Orthorhombic NiAu5Cu6 from first principles

The starting structure is a calculated one from the Alexandria database (agm006130877).

Structure relaxed by r2SCAN in our DFT code. Also run on that structure: the hybrid HSE06 (our DFT code). Relaxed separately: PBEsol (our DFT code) and the machine-learned potential MACE-MPA-0.

Computing times, on virtual CPUs of a shared AMD EPYC server
Method | k-points | One run
r2SCAN (our DFT code) | 8×8×4 | 2.5 min on 1 CPU
r2SCAN (VASP) | 8×8×4 | not given
PBEsol (our DFT code) | 8×8×4 | 2 min on 1 CPU
r2SCAN+rVV10 (our DFT code) | 8×8×4 | 1.9 min on 2 CPUs
HSE06 (our DFT code) | 8×8×4 | 62 s on 12 CPUs
HISS (our DFT code) | 8×8×4 | 68 s on 12 CPUs
MACE-MPA-0 | n/a | under 1 s on 1 CPU
One run is the wall time to compute the 12-atom cell from scratch, at fixed geometry with those k-points, plus any analysis of its bands, orbitals and charges, which differs between methods.

The properties listed below are for a state with no moment on Ni. HSE06 tends to make a metal's bands too wide and its moments too large, so a GGA is often nearer to measurement. The density of states is a broadened average over interpolated bands, and can be 20% or more from the value at the Fermi level itself.

{"space_group": "Cmmm (No. 65)", "abc_angstrom": [3.904, 11.762, 7.288], "angles": [90, 90, 90], "sites": [["Ni", "2a", 0, 0, 0], ["Cu", "4l", 0, 0.5, 0.2424], ["Cu", "8n", 0, 0.1617, 0.2418], ["Au", "2d", 0, 0, 0.5], ["Au", "4i", 0, 0.3395, 0], ["Au", "4j", 0, 0.3325, 0.5]]}

At 0 K, PBEsol finds no imaginary vibration at the zone centre.

Property | Method and value
Formation energy (eV/atom) | r2SCAN gives −0.027, PBEsol gives −0.035, MACE-MPA-0 gives −0.021
Volume per atom (Å³) | r2SCAN gives 13.95, PBEsol gives 13.67, MACE-MPA-0 gives 14.52
Bulk modulus (GPa) | PBEsol gives 176, MACE-MPA-0 gives 137
Density of states within 0.4 eV of E_F (states/eV per atom) | r2SCAN gives 0.31, HSE06 gives 0.21, PBEsol gives 0.33
Shear modulus (GPa) | PBEsol gives 52, MACE-MPA-0 gives 40
Debye temperature from elasticity (K) | PBEsol gives 265, MACE-MPA-0 gives 237
Highest phonon at Γ (cm⁻¹) | PBEsol gives 217, MACE-MPA-0 gives 196

It has no band gap in r2SCAN. It has none in HSE06 or HISS either.